Relaxed structures from a DFT study of Sb on S's site in ZnS (F-43m)

They can include metastable forms and reference structures, such as a clean host or a free molecule. Learned potentials proposed many of the starting structures, and made any amorphous part.

A periodic cell (26 S, 1 Sb and 27 Zn atoms, net moment 1 μB), relaxed in DD-RSH-CAM:
54
Lattice="-8.0852 0 8.0852 0 8.0852 8.0852 -8.0852 8.0852 0" pbc="T T T"
Zn -2.696 5.38 2.701
Zn -5.28 7.964 2.814
S -4.032 4.017 4.045
S -9.404 9.443 4.017
S -6.743 6.683 4.081
Zn -5.405 0.009 5.4
Zn -10.777 5.393 5.389
Zn -5.375 5.379 5.383
Zn -8.065 8.091 5.381
Zn -2.691 8.064 5.387
Zn -10.779 10.755 5.389
Zn -5.368 10.764 5.395
Zn -8.093 13.466 5.391
S -6.781 4.092 6.691
S -4.039 6.718 6.736
S -9.448 6.773 6.723
S -6.73 9.428 6.737
S -9.434 12.102 6.73
S -12.152 9.449 6.764
Zn -5.312 2.932 8.003
Zn -0.111 7.963 7.968
Zn -8.096 5.436 8.069
Zn -10.791 8.095 8.103
Zn -5.381 8.082 8.078
Zn -8.079 10.776 8.086
Zn -2.695 10.763 8.067
Zn -10.773 13.465 8.07
Zn -5.388 13.47 8.085
S -9.467 4.085 9.386
S -12.092 6.69 9.428
S -6.734 6.741 9.432
Sb -14.819 9.377 9.429
S -9.429 9.429 9.436
S -4.04 9.428 9.427
S -6.735 12.12 9.431
S -9.466 14.77 9.437
S -12.082 12.175 9.477
Zn -5.371 5.437 10.793
Zn -8.087 8.084 10.784
Zn -2.682 8.091 10.759
Zn -10.775 10.764 10.795
Zn -5.391 10.777 10.774
Zn -8.082 13.468 10.777
Zn -8.166 2.929 10.87
S -9.428 6.717 12.124
S -6.738 9.429 12.126
S -9.433 12.124 12.13
S -12.107 14.859 12.145
S -12.086 9.419 12.166
S -14.77 12.174 12.17
Zn -8.099 10.764 13.469
S -9.468 9.419 14.782
S -12.12 12.124 14.822
S -14.813 14.77 14.784

A periodic cell (26 S, 1 Sb and 27 Zn atoms, charge +3), relaxed in DD-RSH-CAM:
54
Lattice="-8.0852 0 8.0852 0 8.0852 8.0852 -8.0852 8.0852 0" pbc="T T T"
Zn -5.302 5.323 0.092
Zn -5.469 7.866 2.614
Zn -2.658 0.103 2.759
Zn -5.314 2.696 2.767
Zn -7.997 5.329 2.77
Zn -2.641 5.333 2.761
Zn -0.205 3.034 3.021
S -3.937 3.982 4.145
S -6.698 6.657 4.145
S -9.292 9.406 4.11
Zn -5.319 0.104 5.42
Zn -5.327 5.332 5.436
Zn -10.734 5.43 5.432
Zn -5.376 10.782 5.428
Zn -8.103 13.438 5.398
Zn -7.972 8.04 5.501
Zn -10.685 10.723 5.484
S -3.956 6.781 6.73
S -6.759 4.021 6.771
S -9.385 6.738 6.783
S -6.666 9.439 6.785
S -9.34 12.127 6.835
S -12.059 9.408 6.877
Zn -1.039 7.506 7.009
Zn -5.069 3.037 7.872
Zn -8.031 5.434 8.133
Zn -5.329 8.109 8.13
Zn -2.732 10.802 8.082
Zn -10.768 13.457 8.066
Zn -10.666 8.041 8.195
Zn -7.987 10.74 8.182
Sb -15.366 8.571 8.878
S -9.389 4.021 9.415
S -9.164 15.03 9.43
S -12.018 6.657 9.475
S -6.715 6.79 9.458
S -9.385 9.44 9.504
S -3.985 9.447 9.47
S -6.668 12.109 9.501
S -12.058 12.256 9.509
Zn -5.346 5.565 10.819
Zn -8.04 8.111 10.843
Zn -10.748 10.782 10.787
S -12.411 9.524 11.844
S -9.455 12.168 12.115
S -9.435 6.782 12.227
S -6.697 9.447 12.183
S -14.736 12.255 12.195
S -12.058 14.9 12.192
Zn -11.125 8.191 13.138
Zn -8.092 10.803 13.427
S -9.768 9.555 14.485
S -12.13 12.167 14.8
S -14.803 15.019 15.084

A periodic cell (26 S, 1 Sb and 27 Zn atoms, charge +2, net moment 1 μB), relaxed in DD-RSH-CAM:
54
Lattice="-8.0852 0 8.0852 0 8.0852 8.0852 -8.0852 8.0852 0" pbc="T T T"
Zn -8.051 5.369 2.683
Zn -2.701 5.377 2.711
Zn -0.267 3.073 2.962
Zn -5.14 7.933 2.954
S -4.028 3.997 4.048
S -9.374 9.392 3.996
S -6.725 6.709 4.064
Zn -10.774 5.398 5.392
Zn -5.365 5.373 5.379
Zn -2.684 8.035 5.39
Zn -8.036 8.075 5.429
Zn -10.768 10.756 5.393
Zn -5.363 10.763 5.448
Zn -8.087 13.456 5.406
S -6.801 4.063 6.703
S -4.032 6.703 6.743
S -9.441 6.764 6.729
S -9.425 12.086 6.742
S -12.167 9.395 6.789
S -6.717 9.419 6.75
Zn -5.122 3.073 7.806
Zn -0.247 7.938 7.815
Zn -8.083 5.456 8.081
Zn -10.741 8.075 8.13
Zn -5.377 8.072 8.086
Zn -8.062 10.76 8.098
Zn -2.743 10.767 8.068
Zn -10.754 13.463 8.076
Zn -5.397 13.457 8.107
S -9.457 4.064 9.366
S -12.112 6.715 9.442
S -6.73 6.739 9.436
Sb -14.809 9.301 9.442
S -9.415 9.422 9.441
S -4.043 9.425 9.426
S -6.727 12.114 9.432
S -9.418 14.808 9.434
S -12.092 12.135 9.498
Zn -2.721 8.08 10.74
Zn -5.377 5.453 10.784
Zn -8.08 8.076 10.784
Zn -10.719 10.757 10.802
Zn -5.395 10.764 10.77
S -9.416 6.701 12.129
S -6.736 9.421 12.121
S -9.424 12.161 12.116
S -12.104 14.846 12.136
S -12.055 9.463 12.199
S -14.747 12.14 12.154
Zn -5.417 8.076 13.439
Zn -8.096 10.77 13.412
S -9.49 9.476 14.752
S -12.128 12.157 14.832
S -14.814 14.802 14.815

A periodic cell (27 S and 27 Zn atoms), relaxed in DD-RSH-CAM:
54
Lattice="-8.0852 0 8.0852 0 8.0852 8.0852 -8.0852 8.0852 0" pbc="T T T"
Zn -0.016 2.699 2.685
Zn -5.41 8.073 2.675
S -4.052 4.048 4.033
S -6.756 6.732 4.03
S -9.446 9.429 4.034
Zn -2.708 2.702 5.377
Zn -5.391 5.408 5.381
Zn -8.101 8.086 5.377
Zn -5.404 10.775 5.372
S -6.742 4.053 6.725
S -9.447 6.732 6.723
S -4.042 6.754 6.723
S -12.136 9.429 6.723
S -6.752 9.427 6.723
S -9.444 12.13 6.725
Zn -10.79 2.707 8.082
Zn -5.399 2.699 8.068
Zn -8.094 5.399 8.075
Zn -2.71 5.398 8.069
Zn -10.793 8.086 8.068
Zn -5.401 8.091 8.073
Zn -8.101 10.782 8.069
Zn -5.404 13.472 8.067
S -9.444 4.054 9.428
S -12.14 6.732 9.414
S -6.747 6.742 9.424
S -14.834 9.435 9.421
S -9.447 9.427 9.417
S -4.054 9.434 9.424
S -12.139 12.126 9.424
S -6.753 12.125 9.417
S -9.446 14.82 9.421
Zn -10.79 5.407 10.778
Zn -5.403 5.393 10.766
Zn -8.096 8.092 10.769
Zn -2.708 8.089 10.768
Zn -10.797 10.775 10.767
Zn -5.4 10.79 10.769
Zn -8.103 13.472 10.766
S -9.447 6.752 12.125
S -12.143 9.417 12.112
S -6.744 9.436 12.115
S -14.832 12.127 12.115
S -9.448 12.12 12.114
S -12.14 14.82 12.115
Zn -8.1 5.399 13.46
Zn -10.794 8.135 13.459
Zn -5.402 8.088 13.462
Zn -8.088 10.792 13.464
Zn -10.793 13.476 13.462
S -9.435 9.44 14.821
S -12.141 12.12 14.807
S -14.833 14.82 14.81
Zn -8.1 8.09 16.155

A periodic cell (26 S, 1 Sb and 27 Zn atoms, charge +3), relaxed in HSE06:
54
Lattice="-8.0852 0 8.0852 0 8.0852 8.0852 -8.0852 8.0852 0" pbc="T T T"
Zn -5.293 5.307 0.099
Zn -5.454 7.865 2.63
Zn -2.663 0.104 2.755
Zn -5.32 2.691 2.762
Zn -7.991 5.315 2.781
Zn -2.65 5.337 2.755
Zn -0.231 3.051 3.025
S -3.952 3.991 4.133
S -6.705 6.657 4.146
S -9.309 9.416 4.107
Zn -5.322 0.105 5.416
Zn -5.334 5.338 5.43
Zn -10.738 5.434 5.428
Zn -0.042 5.357 5.395
Zn -5.383 10.782 5.426
Zn -7.981 8.05 5.495
Zn -10.697 10.743 5.471
S -3.971 6.779 6.726
S -6.76 4.029 6.768
S -9.388 6.74 6.78
S -6.669 9.436 6.788
S -9.344 12.122 6.827
S -12.059 9.417 6.859
Zn -1.008 7.509 7.039
Zn -5.061 3.052 7.848
Zn -2.688 5.371 8.038
Zn -8.036 5.442 8.13
Zn -5.334 8.108 8.131
Zn -2.738 10.805 8.092
Zn -10.671 8.05 8.187
Zn -7.99 10.74 8.179
Sb -15.335 8.562 8.905
S -9.395 4.029 9.412
S -12.018 6.657 9.468
S -6.714 6.787 9.458
S -9.381 9.437 9.5
S -3.99 9.444 9.467
S -6.67 12.102 9.499
S -12.058 12.251 9.497
S -9.171 15.008 9.452
Zn -5.35 5.559 10.815
Zn -8.038 8.11 10.838
Zn -10.745 10.783 10.783
S -12.379 9.509 11.874
S -9.453 12.161 12.123
S -9.439 6.78 12.21
S -6.699 9.445 12.178
S -14.751 12.251 12.194
S -12.065 14.9 12.185
Zn -11.087 8.199 13.176
Zn -8.08 10.806 13.426
S -9.728 9.553 14.525
S -12.125 12.159 14.8
S -14.782 15.003 15.084
